Relaxed structures: Ga8TeSe7

One point defect at a time was put into Ga8TeSe7: Ga vacancy (site 7 of 8); Se vacancy (site 1 of 7). The perfect cell has 48 atoms. Its lattice was held, and the atoms relaxed.

A neutral Ga vacancy (site 7 of 8) in Ga8TeSe7 (P3m1), 48-atom cell, spin-polarized, relaxed in PBE+D3(BJ) (GPAW):
{"group": "P31m", "cell": {"a": 6.614, "c": 32.028}, "sites": [["Ga", "1a", 0, 0, 0.4654], ["Ga", "1a", 0, 0, 0.5423], ["Ga", "1a", 0, 0, 0.997], ["Ga", "2b", "1/3", "2/3", 0.0383], ["Ga", "2b", "1/3", "2/3", 0.4654], ["Ga", "2b", "1/3", "2/3", 0.5423], ["Ga", "2b", "1/3", "2/3", 0.9605], ["Ga", "3c", 0, 0.3335, 0.2098], ["Ga", "3c", 0, 0.334, 0.2864], ["Ga", "3c", 0, 0.6659, 0.7199], ["Ga", "3c", 0, 0.6663, 0.7968], ["Se", "1a", 0, 0, 0.3228], ["Se", "1a", 0, 0, 0.6834], ["Se", "1a", 0, 0, 0.833], ["Se", "2b", "1/3", "2/3", 0.3231], ["Se", "2b", "1/3", "2/3", 0.6831], ["Se", "2b", "1/3", "2/3", 0.8335], ["Se", "3c", 0, 0.3333, 0.4287], ["Se", "3c", 0, 0.3333, 0.5788], ["Se", "3c", 0, 0.7029, 0.9365], ["Se", "3c", 0, 0.704, 0.0617], ["Te", "1a", 0, 0, 0.165], ["Te", "2b", "1/3", "2/3", 0.1647]]}

A neutral Se vacancy (site 1 of 7) in Ga8TeSe7 (P3m1), 48-atom cell, relaxed in PBE+D3(BJ) (GPAW):
{"group": "P31m", "cell": {"a": 6.614, "c": 32.028}, "sites": [["Ga", "1a", 0, 0, 0.0345], ["Ga", "1a", 0, 0, 0.4669], ["Ga", "1a", 0, 0, 0.5434], ["Ga", "1a", 0, 0, 0.9577], ["Ga", "2b", "1/3", "2/3", 0.0347], ["Ga", "2b", "1/3", "2/3", 0.4677], ["Ga", "2b", "1/3", "2/3", 0.5445], ["Ga", "2b", "1/3", "2/3", 0.9581], ["Ga", "3c", 0, 0.3333, 0.2181], ["Ga", "3c", 0, 0.3333, 0.2944], ["Ga", "3c", 0, 0.6823, 0.7849], ["Ga", "3c", 0, 0.7142, 0.7073], ["Se", "1a", 0, 0, 0.331], ["Se", "1a", 0, 0, 0.8268], ["Se", "2b", "1/3", "2/3", 0.3309], ["Se", "2b", "1/3", "2/3", 0.6757], ["Se", "2b", "1/3", "2/3", 0.8185], ["Se", "3c", 0, 0.3312, 0.5806], ["Se", "3c", 0, 0.3344, 0.431], ["Se", "3c", 0, 0.6658, 0.9216], ["Se", "3c", 0, 0.6671, 0.0712], ["Te", "1a", 0, 0, 0.1742], ["Te", "2b", "1/3", "2/3", 0.1743]]}
